Relaxed structures: TcSi

In TcSi, every Tc atom was replaced by Co or Ru. Each began in the structure of TcSi, and the atoms and the lattice relaxed within its symmetry.

TcSi (P213), relaxed in PBEsol (VASP):
{"group": "P2_13", "cell": {"a": 4.728}, "sites": [["Si", "4a", 0.1549, 0.3451, 0.6549], ["Tc", "4a", 0.1357, 0.1357, 0.1357]]}

TcSi (P213), relaxed in LDA (Quantum ESPRESSO):
{"group": "P2_13", "cell": {"a": 4.704}, "sites": [["Si", "4a", 0.1551, 0.3449, 0.6551], ["Tc", "4a", 0.1355, 0.1355, 0.1355]]}

CoSi (P213), relaxed in LDA (Quantum ESPRESSO):
{"group": "P2_13", "cell": {"a": 4.349}, "sites": [["Co", "4a", 0.1458, 0.1458, 0.1458], ["Si", "4a", 0.1569, 0.3431, 0.6569]]}

CoSi (P213), held on the lattice of TcSi, relaxed in PBEsol (VASP):
{"group": "P2_13", "cell": {"a": 4.728}, "sites": [["Co", "4a", 0.1153, 0.1153, 0.1153], ["Si", "4a", 0.1665, 0.3335, 0.6665]]}

CoSi (P213), held on the lattice of TcSi, relaxed in LDA (Quantum ESPRESSO):
{"group": "P2_13", "cell": {"a": 4.704}, "sites": [["Co", "4a", 0.1115, 0.1115, 0.1115], ["Si", "4a", 0.1683, 0.3317, 0.6683]]}
